Relaxed structures: MoCo2NiSi5

In MoCo2NiSi5, every Ni atom was replaced by Ir or Pt. Each began in the structure of MoCo2NiSi5, and the atoms and the lattice relaxed within its symmetry.

MoCo2IrSi5 (Cm), relaxed in PBEsol (VASP) (doubtful: the result may have an error that comes from the set-up or the analysis):
{"group": "Cm", "cell": {"a": 12.992, "b": 3.782, "c": 5.573, "beta": 114.06}, "sites": [["Co", "2a", 0.0016, 0, 0.0023], ["Co", "2a", 0.1652, 0.5, 0.6659], ["Ir", "2a", 0.3323, 0, 0.3302], ["Mo", "2a", 0.0044, 0.5, 0.7619], ["Si", "2a", 0.008, 0.5, 0.2596], ["Si", "2a", 0.1599, 0, 0.4103], ["Si", "2a", 0.166, 0, 0.9127], ["Si", "2a", 0.3304, 0.5, 0.0502], ["Si", "2a", 0.3322, 0.5, 0.607]]}

MoCo2PtSi5 (Cm), relaxed in PBEsol (VASP) (doubtful: the result may have an error that comes from the set-up or the analysis):
{"group": "Cm", "cell": {"a": 12.937, "b": 3.848, "c": 5.555, "beta": 114.19}, "sites": [["Co", "2a", 0.0025, 0, 0.0036], ["Co", "2a", 0.1653, 0.5, 0.6666], ["Mo", "2a", 0.0047, 0.5, 0.7668], ["Pt", "2a", 0.3309, 0, 0.3248], ["Si", "2a", 0.0097, 0.5, 0.2568], ["Si", "2a", 0.1595, 0, 0.4195], ["Si", "2a", 0.1631, 0, 0.9024], ["Si", "2a", 0.3303, 0.5, 0.0516], ["Si", "2a", 0.3339, 0.5, 0.6081]]}

MoCo2PtSi5 (Cm), held on the lattice of MoCo2NiSi5, relaxed in r2SCAN (VASP):
{"group": "Cm", "cell": {"a": 12.736, "b": 3.802, "c": 5.414, "beta": 115.16}, "sites": [["Co", "2a", 0.0028, 0, 0.0006], ["Co", "2a", 0.1655, 0.5, 0.6643], ["Mo", "2a", 0.0058, 0.5, 0.2421], ["Pt", "2a", 0.3306, 0, 0.3372], ["Si", "2a", 0.009, 0.5, 0.7617], ["Si", "2a", 0.1599, 0, 0.8991], ["Si", "2a", 0.1636, 0, 0.4269], ["Si", "2a", 0.3306, 0.5, 0.0579], ["Si", "2a", 0.3322, 0.5, 0.6102]]}

MoCo2PtSi5 (Cm), held on the lattice of MoCo2NiSi5, relaxed in PBEsol (VASP):
{"group": "Cm", "cell": {"a": 12.73, "b": 3.793, "c": 5.406, "beta": 115.12}, "sites": [["Co", "2a", 0.0027, 0, 0.0053], ["Co", "2a", 0.1656, 0.5, 0.6664], ["Mo", "2a", 0.0057, 0.5, 0.7691], ["Pt", "2a", 0.3305, 0, 0.3237], ["Si", "2a", 0.0088, 0.5, 0.2564], ["Si", "2a", 0.1602, 0, 0.4205], ["Si", "2a", 0.1627, 0, 0.9002], ["Si", "2a", 0.3316, 0.5, 0.6042], ["Si", "2a", 0.3321, 0.5, 0.0541]]}
